Relaxed structures: Ge2SSe

Biaxial strain was applied to Ge2SSe in the (010) plane. Positive strain is tensile. Indices refer to the conventional cell of the ordered crystal (Pmn21). The atoms and the rest of the lattice relaxed, so that the only stress is the imposed one.

Ge2SSe (Pmn21), relaxed in LDA (GPAW) (doubtful: it relaxed to a cell whose proportions differ from the given one's by over 8%):
{"group": "Pmn2_1", "cell": {"a": 3.734, "b": 10.368, "c": 4.148}, "sites": [["Ge", "2a", 0, 0.1373, 0.3971], ["Ge", "2a", 0, 0.6278, 0.1185], ["S", "2a", 0, 0.3993, 0.9979], ["Se", "2a", 0, 0.892, 0.4865]]}

Ge2SSe (Pmn21), -0.8% biaxial strain in the (010) plane, relaxed in r2SCAN+rVV10 (VASP):
{"group": "Pmn2_1", "cell": {"a": 3.676, "b": 10.771, "c": 4.449}, "sites": [["Ge", "2a", 0, 0.129, 0.3877], ["Ge", "2a", 0, 0.623, 0.1281], ["S", "2a", 0, 0.4058, 0.9825], ["Se", "2a", 0, 0.8947, 0.5017]]}

Ge2SSe (Pmn21), -0.8% biaxial strain in the (010) plane, relaxed in rev-vdW-DF2 (VASP):
{"group": "Pmn2_1", "cell": {"a": 3.756, "b": 10.795, "c": 4.319}, "sites": [["Ge", "2a", 0, 0.131, 0.3917], ["Ge", "2a", 0, 0.6234, 0.1242], ["S", "2a", 0, 0.4023, 0.9961], ["Se", "2a", 0, 0.8932, 0.488]]}

Ge2SSe (Pmn21), -0.8% biaxial strain in the (010) plane, relaxed in LDA (GPAW) (doubtful: it relaxed to a cell whose proportions differ from the given one's by over 8%):
{"group": "Pmn2_1", "cell": {"a": 3.704, "b": 10.403, "c": 4.117}, "sites": [["Ge", "2a", 0, 0.137, 0.3995], ["Ge", "2a", 0, 0.6277, 0.1163], ["S", "2a", 0, 0.3994, 0.0003], ["Se", "2a", 0, 0.8919, 0.4838]]}

Ge2SSe (Pmn21), +0.8% biaxial strain in the (010) plane, relaxed in r2SCAN+rVV10 (VASP):
{"group": "Pmn2_1", "cell": {"a": 3.735, "b": 10.696, "c": 4.521}, "sites": [["Ge", "2a", 0, 0.1296, 0.3851], ["Ge", "2a", 0, 0.6229, 0.1302], ["S", "2a", 0, 0.4058, 0.9774], ["Se", "2a", 0, 0.8951, 0.5073]]}

Ge2SSe (Pmn21), +0.8% biaxial strain in the (010) plane, relaxed in LDA (GPAW) (doubtful: it relaxed to a cell whose proportions differ from the given one's by over 8%):
{"group": "Pmn2_1", "cell": {"a": 3.763, "b": 10.326, "c": 4.183}, "sites": [["Ge", "2a", 0, 0.138, 0.3945], ["Ge", "2a", 0, 0.6281, 0.1209], ["S", "2a", 0, 0.3993, 0.9951], ["Se", "2a", 0, 0.8922, 0.4895]]}

Ge2SSe (Pmn21), +1.6% biaxial strain in the (010) plane, relaxed in r2SCAN+rVV10 (VASP):
{"group": "Pmn2_1", "cell": {"a": 3.765, "b": 10.657, "c": 4.556}, "sites": [["Ge", "2a", 0, 0.1298, 0.3861], ["Ge", "2a", 0, 0.623, 0.1292], ["S", "2a", 0, 0.406, 0.9726], ["Se", "2a", 0, 0.8952, 0.5121]]}

Ge2SSe (Pmn21), +1.6% biaxial strain in the (010) plane, relaxed in LDA (GPAW) (doubtful: it relaxed to a cell whose proportions differ from the given one's by over 8%):
{"group": "Pmn2_1", "cell": {"a": 3.793, "b": 10.286, "c": 4.216}, "sites": [["Ge", "2a", 0, 0.1386, 0.392], ["Ge", "2a", 0, 0.6283, 0.1232], ["S", "2a", 0, 0.3993, 0.9924], ["Se", "2a", 0, 0.8924, 0.4924]]}

Ge2SSe (Pmn21), +1.6% biaxial strain in the (010) plane, other dimensions held, relaxed in r2SCAN+rVV10 (VASP):
{"group": "Pmn2_1", "cell": {"a": 3.765, "b": 10.733, "c": 4.556}, "sites": [["Ge", "2a", 0, 0.1287, 0.3864], ["Ge", "2a", 0, 0.622, 0.1289], ["S", "2a", 0, 0.4065, 0.9727], ["Se", "2a", 0, 0.8956, 0.5121]]}

Ge2SSe (Pmn21), +1.6% biaxial strain in the (010) plane, other dimensions held, relaxed in rev-vdW-DF2 (VASP):
{"group": "Pmn2_1", "cell": {"a": 3.847, "b": 10.766, "c": 4.423}, "sites": [["Ge", "2a", 0, 0.1305, 0.3864], ["Ge", "2a", 0, 0.6225, 0.1291], ["S", "2a", 0, 0.4029, 0.9887], ["Se", "2a", 0, 0.8938, 0.4958]]}

Ge2SSe (Pmn21), +1.6% biaxial strain in the (010) plane, other dimensions held, relaxed in LDA (GPAW) (doubtful: it relaxed to a cell whose proportions differ from the given one's by over 8%):
{"group": "Pmn2_1", "cell": {"a": 3.793, "b": 10.362, "c": 4.216}, "sites": [["Ge", "2a", 0, 0.1369, 0.3927], ["Ge", "2a", 0, 0.6273, 0.1228], ["S", "2a", 0, 0.3998, 0.9929], ["Se", "2a", 0, 0.8924, 0.4916]]}
